Tetragonal Sr4CaCd from first principles

This crystal was built from Sr4CaZn (P4/mmm) by replacing Zn by Cd.

Method
Structure relaxed by r2SCAN in a DFT program. Relaxed separately: the hybrid HSE06, PBEsol and the machine-learned potential PET-OMAD-S.

Computing times, on virtual CPUs of a shared AMD EPYC server
Method | k-points | One run
r2SCAN | 10×10×3 | 79 s on 1 CPU
PBEsol | 10×10×3 | 36 s on 1 CPU
r2SCAN+D3(BJ) | 10×10×3 | 44 s on 1 CPU
HSE06 | 8×8×3 | 72 s on 6 CPUs
HSEsol | 8×8×3 | 2 min on 6 CPUs
PET-OMAD-S | n/a | under 1 s on 1 CPU
One run is the wall time to compute the 6-atom cell from scratch, at fixed geometry with those k-points, plus any analysis of its bands, orbitals and charges, which differs between methods.

HSE06 tends to make a metal's bands too wide and its moments too large, so a GGA is often nearer to measurement. The density of states is a broadened average over interpolated bands, and can be 20% or more from the value at the Fermi level itself.

Structure
The crystal is tetragonal (P4/mmm). Its primitive cell in JSON:
{"lattice_angstrom": [[4.1328, 0.0, 0.0], [0.0, 4.1328, 0.0], [0.0, 0.0, 16.245]], "species": ["Ca", "Cd", "Sr", "Sr", "Sr", "Sr"], "fractional": [[0.0, 0.0, 0.0], [0.5, 0.5, 0.5], [0.0, 0.0, 0.3811], [0.0, 0.0, 0.6189], [0.5, 0.5, 0.1801], [0.5, 0.5, 0.8199]]}

Properties
Property | r2SCAN | HSE06 | PBEsol | PET-OMAD-S
Formation energy (eV/atom) | −0.107 | −0.095 | −0.096 | −0.100
Volume per atom (Å³) | 46.24 | 46.87 | 43.12 | 43.08
Bulk modulus (GPa) | 16 | 15 | 16 | 16
Density of states at E_F (states/eV per atom) | 1.17 | 0.96 | 1.20 | n/a
Shear modulus (GPa) | 8 | 8 | 8 | 10
Debye temperature from elasticity (K) | 149 | 150 | 150 | 166
Highest phonon at Γ (cm⁻¹) | n/a | 127 | 129 | 128

It has no band gap in r2SCAN. It has none in HSE06 or HSEsol either.

Stability
At 0 K, PBEsol finds no imaginary vibration at the zone centre.